Relaxed structures: C4H6N4O3Se2

Hydrostatic pressure was applied to C4H6N4O3Se2. The atoms and the lattice relaxed at each pressure.

C4H6N4O3Se2 (P-1), relaxed in HSE06+D3 (VASP):
{"group": "P-1", "cell": {"a": 5.473, "b": 8.98, "c": 9.577, "alpha": 105.66, "beta": 98.18, "gamma": 101.23}, "sites": [["C", "2i", 0.0886, 0.3398, 0.8701], ["C", "2i", 0.2618, 0.3316, 0.7633], ["C", "2i", 0.3223, 0.1788, 0.5306], ["C", "2i", 0.428, 0.8297, 0.6573], ["H", "2i", 0.0167, 0.7776, 0.1334], ["H", "2i", 0.035, 0.1085, 0.6309], ["H", "2i", 0.0481, 0.594, 0.1594], ["H", "2i", 0.1964, 0.4063, 0.9815], ["H", "2i", 0.4453, 0.6467, 0.8898], ["H", "2i", 0.4513, 0.158, 0.999], ["N", "2i", 0.1953, 0.1988, 0.6432], ["N", "2i", 0.2451, 0.0502, 0.4153], ["N", "2i", 0.3854, 0.0468, 0.3104], ["N", "2i", 0.3961, 0.75, 0.939], ["O", "2i", 0.0215, 0.332, 0.2851], ["O", "2i", 0.1911, 0.9855, 0.8825], ["O", "2i", 0.4516, 0.4384, 0.7761], ["Se", "2i", 0.2256, 0.8106, 0.8019], ["Se", "2i", 0.3912, 0.674, 0.4755]]}

C4H6N4O3Se2 (P-1), relaxed in r2SCAN+rVV10 (our DFT code):
{"group": "P-1", "cell": {"a": 5.374, "b": 8.819, "c": 9.41, "alpha": 103.73, "beta": 99.5, "gamma": 100.48}, "sites": [["C", "2i", 0.0886, 0.3419, 0.8685], ["C", "2i", 0.2652, 0.3346, 0.7617], ["C", "2i", 0.3272, 0.1794, 0.5299], ["C", "2i", 0.4189, 0.8316, 0.6595], ["H", "2i", 0.0179, 0.7768, 0.1342], ["H", "2i", 0.0363, 0.1092, 0.6318], ["H", "2i", 0.0515, 0.5896, 0.1637], ["H", "2i", 0.1976, 0.4071, 0.9815], ["H", "2i", 0.4478, 0.6445, 0.8962], ["H", "2i", 0.4496, 0.1615, 0.9929], ["N", "2i", 0.199, 0.2001, 0.643], ["N", "2i", 0.2478, 0.0498, 0.4153], ["N", "2i", 0.3904, 0.0452, 0.3093], ["N", "2i", 0.3934, 0.7459, 0.9485], ["O", "2i", 0.0373, 0.3311, 0.2798], ["O", "2i", 0.1804, 0.9878, 0.886], ["O", "2i", 0.4557, 0.4422, 0.7726], ["Se", "2i", 0.2147, 0.8115, 0.8066], ["Se", "2i", 0.3804, 0.6735, 0.4785]]}

C4H6N4O3Se2 (P-1), at 1 GPa, relaxed in HSE06+D3 (VASP):
{"group": "P-1", "cell": {"a": 5.351, "b": 8.803, "c": 9.349, "alpha": 104.5, "beta": 99.07, "gamma": 100.64}, "sites": [["C", "2i", 0.0822, 0.3413, 0.8708], ["C", "2i", 0.2608, 0.3336, 0.7641], ["C", "2i", 0.3259, 0.1796, 0.53], ["C", "2i", 0.4185, 0.8289, 0.6596], ["H", "2i", 0.0273, 0.7776, 0.134], ["H", "2i", 0.0326, 0.1079, 0.6315], ["H", "2i", 0.0554, 0.589, 0.1605], ["H", "2i", 0.1904, 0.4055, 0.9854], ["H", "2i", 0.4466, 0.1584, 0.9915], ["H", "2i", 0.4479, 0.6442, 0.8976], ["N", "2i", 0.1956, 0.1995, 0.6436], ["N", "2i", 0.2482, 0.0499, 0.4138], ["N", "2i", 0.3918, 0.0464, 0.3077], ["N", "2i", 0.3967, 0.7483, 0.9484], ["O", "2i", 0.0367, 0.334, 0.2783], ["O", "2i", 0.1803, 0.987, 0.8868], ["O", "2i", 0.4536, 0.4418, 0.7766], ["Se", "2i", 0.216, 0.8098, 0.8076], ["Se", "2i", 0.3831, 0.6719, 0.4766]]}

C4H6N4O3Se2 (P-1), at 1 GPa, relaxed in rVV10 (our DFT code):
{"group": "P-1", "cell": {"a": 5.32, "b": 8.762, "c": 9.342, "alpha": 103.63, "beta": 100.1, "gamma": 100.13}, "sites": [["C", "2i", 0.0838, 0.3445, 0.8711], ["C", "2i", 0.2635, 0.3371, 0.7642], ["C", "2i", 0.329, 0.1805, 0.5304], ["C", "2i", 0.411, 0.8293, 0.6596], ["H", "2i", 0.0267, 0.7752, 0.1337], ["H", "2i", 0.033, 0.1088, 0.6325], ["H", "2i", 0.0567, 0.5841, 0.1608], ["H", "2i", 0.1943, 0.4079, 0.9867], ["H", "2i", 0.4476, 0.1594, 0.9859], ["H", "2i", 0.4493, 0.6443, 0.9032], ["N", "2i", 0.1979, 0.2011, 0.6441], ["N", "2i", 0.2503, 0.0495, 0.4142], ["N", "2i", 0.3917, 0.7455, 0.9583], ["N", "2i", 0.397, 0.0455, 0.3074], ["O", "2i", 0.0552, 0.3366, 0.2774], ["O", "2i", 0.1669, 0.9915, 0.8894], ["O", "2i", 0.4572, 0.4467, 0.7756], ["Se", "2i", 0.2037, 0.8105, 0.8102], ["Se", "2i", 0.3734, 0.6675, 0.4752]]}

C4H6N4O3Se2 (P-1), at 1 GPa, relaxed in r2SCAN+D3(BJ) (our DFT code):
{"group": "P-1", "cell": {"a": 5.299, "b": 8.694, "c": 9.244, "alpha": 103.02, "beta": 99.95, "gamma": 100.26}, "sites": [["C", "2i", 0.0836, 0.3429, 0.8695], ["C", "2i", 0.2639, 0.3363, 0.7627], ["C", "2i", 0.329, 0.1802, 0.5293], ["C", "2i", 0.413, 0.8307, 0.6616], ["H", "2i", 0.0269, 0.7767, 0.135], ["H", "2i", 0.0345, 0.1087, 0.6323], ["H", "2i", 0.0555, 0.5855, 0.1632], ["H", "2i", 0.1926, 0.4058, 0.9849], ["H", "2i", 0.447, 0.162, 0.9872], ["H", "2i", 0.4487, 0.6426, 0.902], ["N", "2i", 0.1988, 0.2008, 0.6434], ["N", "2i", 0.2488, 0.0498, 0.4137], ["N", "2i", 0.3935, 0.7444, 0.9555], ["N", "2i", 0.3936, 0.0452, 0.3067], ["O", "2i", 0.0476, 0.3324, 0.2742], ["O", "2i", 0.1749, 0.9892, 0.8899], ["O", "2i", 0.4562, 0.4452, 0.7734], ["Se", "2i", 0.2086, 0.8108, 0.8113], ["Se", "2i", 0.3752, 0.6716, 0.4794]]}

C4H6N4O3Se2 (P-1), at 1 GPa, relaxed in r2SCAN+rVV10 (our DFT code):
{"group": "P-1", "cell": {"a": 5.28, "b": 8.662, "c": 9.211, "alpha": 102.69, "beta": 100.13, "gamma": 100.19}, "sites": [["C", "2i", 0.0829, 0.3434, 0.8689], ["C", "2i", 0.2639, 0.3369, 0.7619], ["C", "2i", 0.3297, 0.1804, 0.5289], ["C", "2i", 0.411, 0.8309, 0.662], ["H", "2i", 0.0285, 0.7768, 0.1357], ["H", "2i", 0.034, 0.1085, 0.6321], ["H", "2i", 0.0566, 0.5841, 0.164], ["H", "2i", 0.1923, 0.4058, 0.9849], ["H", "2i", 0.4468, 0.1622, 0.9858], ["H", "2i", 0.4489, 0.6422, 0.9028], ["N", "2i", 0.199, 0.2009, 0.643], ["N", "2i", 0.2495, 0.0497, 0.4135], ["N", "2i", 0.393, 0.7438, 0.9571], ["N", "2i", 0.3949, 0.0448, 0.3064], ["O", "2i", 0.0514, 0.3319, 0.2731], ["O", "2i", 0.1736, 0.9901, 0.8906], ["O", "2i", 0.4564, 0.4462, 0.7721], ["Se", "2i", 0.2066, 0.8111, 0.8122], ["Se", "2i", 0.3735, 0.6713, 0.4803]]}

C4H6N4O3Se2 (P-1), at 2 GPa, relaxed in HSE06+D3 (VASP):
{"group": "P-1", "cell": {"a": 5.277, "b": 8.678, "c": 9.172, "alpha": 103.51, "beta": 99.75, "gamma": 100.43}, "sites": [["C", "2i", 0.0792, 0.3431, 0.8706], ["C", "2i", 0.2598, 0.3362, 0.7629], ["C", "2i", 0.3279, 0.1805, 0.5285], ["C", "2i", 0.4123, 0.8291, 0.6622], ["H", "2i", 0.0311, 0.1078, 0.6316], ["H", "2i", 0.0328, 0.777, 0.1349], ["H", "2i", 0.0593, 0.5848, 0.1617], ["H", "2i", 0.1887, 0.4057, 0.9873], ["H", "2i", 0.4437, 0.1591, 0.9854], ["H", "2i", 0.4497, 0.6427, 0.9025], ["N", "2i", 0.1956, 0.2006, 0.6429], ["N", "2i", 0.2499, 0.0493, 0.4122], ["N", "2i", 0.3958, 0.0451, 0.3053], ["N", "2i", 0.3967, 0.7463, 0.9557], ["O", "2i", 0.0482, 0.3339, 0.2731], ["O", "2i", 0.1752, 0.989, 0.8911], ["O", "2i", 0.453, 0.4461, 0.7739], ["Se", "2i", 0.2097, 0.8099, 0.8125], ["Se", "2i", 0.3785, 0.6699, 0.4795]]}

C4H6N4O3Se2 (P-1), at 2 GPa, relaxed in rVV10 (our DFT code):
{"group": "P-1", "cell": {"a": 5.277, "b": 8.643, "c": 9.169, "alpha": 102.74, "beta": 100.71, "gamma": 100.01}, "sites": [["C", "2i", 0.0793, 0.3461, 0.8704], ["C", "2i", 0.2616, 0.3393, 0.7635], ["C", "2i", 0.3308, 0.1811, 0.5294], ["C", "2i", 0.4059, 0.8296, 0.6615], ["H", "2i", 0.0318, 0.1084, 0.6324], ["H", "2i", 0.0404, 0.774, 0.1388], ["H", "2i", 0.0541, 0.5752, 0.1593], ["H", "2i", 0.1906, 0.4028, 0.9892], ["H", "2i", 0.4473, 0.1599, 0.9798], ["H", "2i", 0.4476, 0.6429, 0.9083], ["N", "2i", 0.1978, 0.2019, 0.6435], ["N", "2i", 0.2514, 0.049, 0.4125], ["N", "2i", 0.3898, 0.7443, 0.965], ["N", "2i", 0.3998, 0.0444, 0.305], ["O", "2i", 0.0646, 0.336, 0.2735], ["O", "2i", 0.164, 0.9946, 0.8921], ["O", "2i", 0.4558, 0.4505, 0.7743], ["Se", "2i", 0.1983, 0.8112, 0.814], ["Se", "2i", 0.3689, 0.6662, 0.4767]]}

C4H6N4O3Se2 (P-1), at 2 GPa, relaxed in r2SCAN+D3(BJ) (our DFT code):
{"group": "P-1", "cell": {"a": 5.238, "b": 8.568, "c": 9.102, "alpha": 102.4, "beta": 100.51, "gamma": 99.98}, "sites": [["C", "2i", 0.0797, 0.3444, 0.8696], ["C", "2i", 0.2632, 0.3381, 0.7629], ["C", "2i", 0.331, 0.1808, 0.5286], ["C", "2i", 0.4077, 0.8306, 0.6633], ["H", "2i", 0.0329, 0.1082, 0.6321], ["H", "2i", 0.0368, 0.7762, 0.1381], ["H", "2i", 0.0562, 0.579, 0.1624], ["H", "2i", 0.1891, 0.4032, 0.9877], ["H", "2i", 0.4469, 0.1619, 0.9815], ["H", "2i", 0.4472, 0.6411, 0.907], ["N", "2i", 0.1989, 0.2014, 0.6432], ["N", "2i", 0.2501, 0.0492, 0.4121], ["N", "2i", 0.3912, 0.7436, 0.9617], ["N", "2i", 0.3966, 0.0442, 0.3044], ["O", "2i", 0.0575, 0.3322, 0.2709], ["O", "2i", 0.1705, 0.9925, 0.892], ["O", "2i", 0.457, 0.4484, 0.7737], ["Se", "2i", 0.2027, 0.8114, 0.8147], ["Se", "2i", 0.3701, 0.6701, 0.4801]]}

C4H6N4O3Se2 (P-1), at 2 GPa, relaxed in r2SCAN+rVV10 (our DFT code):
{"group": "P-1", "cell": {"a": 5.216, "b": 8.545, "c": 9.086, "alpha": 102.1, "beta": 100.64, "gamma": 99.9}, "sites": [["C", "2i", 0.0781, 0.3446, 0.8686], ["C", "2i", 0.2628, 0.3384, 0.7622], ["C", "2i", 0.3318, 0.181, 0.5284], ["C", "2i", 0.4055, 0.8306, 0.6633], ["H", "2i", 0.0324, 0.1078, 0.632], ["H", "2i", 0.0413, 0.776, 0.1401], ["H", "2i", 0.0563, 0.5765, 0.1628], ["H", "2i", 0.188, 0.4016, 0.9874], ["H", "2i", 0.4459, 0.1628, 0.9812], ["H", "2i", 0.4478, 0.6402, 0.9067], ["N", "2i", 0.1991, 0.2013, 0.643], ["N", "2i", 0.2506, 0.0494, 0.4121], ["N", "2i", 0.3914, 0.7425, 0.9621], ["N", "2i", 0.3979, 0.0444, 0.3045], ["O", "2i", 0.0615, 0.3316, 0.2696], ["O", "2i", 0.17, 0.9932, 0.8929], ["O", "2i", 0.457, 0.449, 0.7725], ["Se", "2i", 0.201, 0.8116, 0.8153], ["Se", "2i", 0.3681, 0.6698, 0.4805]]}

C4H6N4O3Se2 (P-1), at 3 GPa, relaxed in HSE06+D3 (VASP):
{"group": "P-1", "cell": {"a": 5.223, "b": 8.581, "c": 9.046, "alpha": 102.94, "beta": 100.35, "gamma": 100.18}, "sites": [["C", "2i", 0.0768, 0.344, 0.871], ["C", "2i", 0.2592, 0.3376, 0.7631], ["C", "2i", 0.3292, 0.1809, 0.5279], ["C", "2i", 0.4085, 0.8289, 0.6636], ["H", "2i", 0.0297, 0.1073, 0.6316], ["H", "2i", 0.0363, 0.7772, 0.1351], ["H", "2i", 0.0634, 0.5828, 0.1625], ["H", "2i", 0.1867, 0.4061, 0.9896], ["H", "2i", 0.442, 0.1596, 0.9806], ["H", "2i", 0.4503, 0.6411, 0.9064], ["N", "2i", 0.1955, 0.201, 0.6428], ["N", "2i", 0.2505, 0.0488, 0.4108], ["N", "2i", 0.3965, 0.7449, 0.9609], ["N", "2i", 0.3978, 0.0444, 0.3033], ["O", "2i", 0.0557, 0.3344, 0.2708], ["O", "2i", 0.1721, 0.9906, 0.8936], ["O", "2i", 0.4535, 0.4487, 0.7737], ["Se", "2i", 0.2057, 0.8098, 0.8153], ["Se", "2i", 0.3748, 0.6687, 0.48]]}

C4H6N4O3Se2 (P-1), at 3 GPa, relaxed in rVV10 (our DFT code):
{"group": "P-1", "cell": {"a": 5.229, "b": 8.547, "c": 9.063, "alpha": 102.24, "beta": 101.14, "gamma": 99.77}, "sites": [["C", "2i", 0.0767, 0.347, 0.8703], ["C", "2i", 0.2611, 0.3406, 0.7633], ["C", "2i", 0.3324, 0.1814, 0.5286], ["C", "2i", 0.402, 0.8296, 0.6629], ["H", "2i", 0.031, 0.1078, 0.6324], ["H", "2i", 0.0469, 0.7737, 0.1412], ["H", "2i", 0.0549, 0.5709, 0.1589], ["H", "2i", 0.1883, 0.4008, 0.991], ["H", "2i", 0.4467, 0.1603, 0.9756], ["H", "2i", 0.4473, 0.6415, 0.9114], ["N", "2i", 0.1981, 0.2021, 0.6433], ["N", "2i", 0.2521, 0.0486, 0.411], ["N", "2i", 0.3888, 0.7432, 0.9694], ["N", "2i", 0.4018, 0.0436, 0.303], ["O", "2i", 0.072, 0.3355, 0.2707], ["O", "2i", 0.162, 0.9973, 0.8941], ["O", "2i", 0.456, 0.4529, 0.7737], ["Se", "2i", 0.1944, 0.8118, 0.8167], ["Se", "2i", 0.3651, 0.6653, 0.4775]]}

C4H6N4O3Se2 (P-1), at 3 GPa, relaxed in r2SCAN+D3(BJ) (our DFT code):
{"group": "P-1", "cell": {"a": 5.194, "b": 8.469, "c": 8.992, "alpha": 101.93, "beta": 100.97, "gamma": 99.77}, "sites": [["C", "2i", 0.0771, 0.3457, 0.8695], ["C", "2i", 0.2624, 0.3399, 0.7628], ["C", "2i", 0.3325, 0.1813, 0.5279], ["C", "2i", 0.4037, 0.8306, 0.6645], ["H", "2i", 0.032, 0.1077, 0.6321], ["H", "2i", 0.0433, 0.7756, 0.1404], ["H", "2i", 0.057, 0.5742, 0.162], ["H", "2i", 0.187, 0.4017, 0.9897], ["H", "2i", 0.4463, 0.6401, 0.9106], ["H", "2i", 0.4466, 0.1617, 0.977], ["N", "2i", 0.1992, 0.2018, 0.643], ["N", "2i", 0.251, 0.0486, 0.4107], ["N", "2i", 0.3897, 0.743, 0.9664], ["N", "2i", 0.399, 0.0433, 0.3026], ["O", "2i", 0.0651, 0.3321, 0.2684], ["O", "2i", 0.1676, 0.9953, 0.8935], ["O", "2i", 0.4568, 0.4516, 0.7733], ["Se", "2i", 0.1984, 0.8119, 0.8172], ["Se", "2i", 0.3666, 0.6687, 0.4807]]}

C4H6N4O3Se2 (P-1), at 3 GPa, relaxed in r2SCAN+rVV10 (our DFT code):
{"group": "P-1", "cell": {"a": 5.175, "b": 8.448, "c": 8.979, "alpha": 101.66, "beta": 101.06, "gamma": 99.73}, "sites": [["C", "2i", 0.0758, 0.3457, 0.8688], ["C", "2i", 0.2621, 0.3401, 0.7622], ["C", "2i", 0.3332, 0.1815, 0.5278], ["C", "2i", 0.4014, 0.8305, 0.6643], ["H", "2i", 0.0314, 0.1072, 0.632], ["H", "2i", 0.0477, 0.7756, 0.1425], ["H", "2i", 0.0563, 0.5717, 0.1616], ["H", "2i", 0.1863, 0.3994, 0.9896], ["H", "2i", 0.4462, 0.1624, 0.9769], ["H", "2i", 0.4464, 0.6393, 0.9101], ["N", "2i", 0.1993, 0.2018, 0.6428], ["N", "2i", 0.2515, 0.0489, 0.4108], ["N", "2i", 0.3894, 0.7421, 0.9667], ["N", "2i", 0.4002, 0.0435, 0.3027], ["O", "2i", 0.0692, 0.3312, 0.2671], ["O", "2i", 0.1673, 0.9963, 0.894], ["O", "2i", 0.4569, 0.452, 0.7722], ["Se", "2i", 0.1966, 0.8123, 0.8176], ["Se", "2i", 0.3646, 0.6684, 0.481]]}
